Relaxed structures: Hg5Zn3S7Se

Biaxial strain was applied to Hg5Zn3S7Se in the (11-20) plane. Positive strain is tensile. Indices refer to the conventional cell of the ordered crystal (P3m1). The atoms and the rest of the lattice relaxed, so that the only stress is the imposed one.

Hg5Zn3S7Se (P3m1), -0.5% biaxial strain in the (11-20) plane, relaxed in PBE (VASP):
{"group": "Cm", "cell": {"a": 7.062, "b": 4.121, "c": 27.132, "beta": 90.0}, "sites": [["Hg", "2a", 0.0003, 0, 0.6367], ["Hg", "2a", 0.0004, 0, 0.3748], ["Hg", "2a", 0.1662, 0.5, 0.0028], ["Hg", "2a", 0.1663, 0.5, 0.5056], ["Hg", "2a", 0.1665, 0.5, 0.2442], ["S", "2a", 0.0015, 0, 0.4691], ["S", "2a", 0.0017, 0, 0.7317], ["S", "2a", 0.0017, 0, 0.2076], ["S", "2a", 0.165, 0.5, 0.6], ["S", "2a", 0.1652, 0.5, 0.3382], ["S", "2a", 0.1653, 0.5, 0.0966], ["S", "2a", 0.1654, 0.5, 0.8433], ["Se", "2a", 0.0017, 0, 0.9587], ["Zn", "2a", 0.1677, 0.5, 0.7563], ["Zn", "2a", 0.4992, 0.5, 0.1212], ["Zn", "2a", 0.4993, 0.5, 0.8673]]}

Hg5Zn3S7Se (P3m1), -1% biaxial strain in the (11-20) plane, relaxed in PBE (VASP):
{"group": "Cm", "cell": {"a": 7.026, "b": 4.144, "c": 26.996, "beta": 90.0}, "sites": [["Hg", "2a", 0.0004, 0, 0.6366], ["Hg", "2a", 0.0007, 0, 0.3747], ["Hg", "2a", 0.166, 0.5, 0.5055], ["Hg", "2a", 0.1663, 0.5, 0.0026], ["Hg", "2a", 0.1664, 0.5, 0.2441], ["S", "2a", 0.0032, 0, 0.4693], ["S", "2a", 0.0033, 0, 0.7318], ["S", "2a", 0.0035, 0, 0.2077], ["S", "2a", 0.1632, 0.5, 0.6002], ["S", "2a", 0.1635, 0.5, 0.3385], ["S", "2a", 0.1637, 0.5, 0.8434], ["S", "2a", 0.1638, 0.5, 0.0967], ["Se", "2a", 0.0038, 0, 0.9587], ["Zn", "2a", 0.1686, 0.5, 0.7561], ["Zn", "2a", 0.4983, 0.5, 0.867], ["Zn", "2a", 0.4985, 0.5, 0.121]]}

Hg5Zn3S7Se (P3m1), -1.5% biaxial strain in the (11-20) plane, relaxed in PBE (VASP):
{"group": "Cm", "cell": {"a": 6.991, "b": 4.168, "c": 26.86, "beta": 90.0}, "sites": [["Hg", "2a", 0.0005, 0, 0.6364], ["Hg", "2a", 0.001, 0, 0.3746], ["Hg", "2a", 0.1658, 0.5, 0.5053], ["Hg", "2a", 0.1665, 0.5, 0.2439], ["Hg", "2a", 0.1667, 0.5, 0.0025], ["S", "2a", 0.0049, 0, 0.732], ["S", "2a", 0.0051, 0, 0.4695], ["S", "2a", 0.0056, 0, 0.2079], ["S", "2a", 0.1613, 0.5, 0.6004], ["S", "2a", 0.1617, 0.5, 0.8435], ["S", "2a", 0.1618, 0.5, 0.3386], ["S", "2a", 0.1621, 0.5, 0.0969], ["Se", "2a", 0.0061, 0, 0.9588], ["Zn", "2a", 0.1695, 0.5, 0.756], ["Zn", "2a", 0.497, 0.5, 0.8668], ["Zn", "2a", 0.4976, 0.5, 0.1209]]}

Hg5Zn3S7Se (P3m1), -1.5% biaxial strain in the (11-20) plane, other dimensions held, relaxed in PBE (VASP):
{"group": "Cm", "cell": {"a": 6.991, "b": 4.098, "c": 26.86, "beta": 90.0}, "sites": [["Hg", "2a", 0.0006, 0, 0.637], ["Hg", "2a", 0.0009, 0, 0.3749], ["Hg", "2a", 0.1659, 0.5, 0.5058], ["Hg", "2a", 0.1662, 0.5, 0.0028], ["Hg", "2a", 0.1664, 0.5, 0.2441], ["S", "2a", 0.0021, 0, 0.4693], ["S", "2a", 0.0023, 0, 0.732], ["S", "2a", 0.0026, 0, 0.2074], ["S", "2a", 0.1644, 0.5, 0.6003], ["S", "2a", 0.1644, 0.5, 0.8434], ["S", "2a", 0.1646, 0.5, 0.0967], ["S", "2a", 0.1646, 0.5, 0.3382], ["Se", "2a", 0.0026, 0, 0.9584], ["Zn", "2a", 0.1678, 0.5, 0.7561], ["Zn", "2a", 0.4989, 0.5, 0.8669], ["Zn", "2a", 0.4991, 0.5, 0.1207]]}
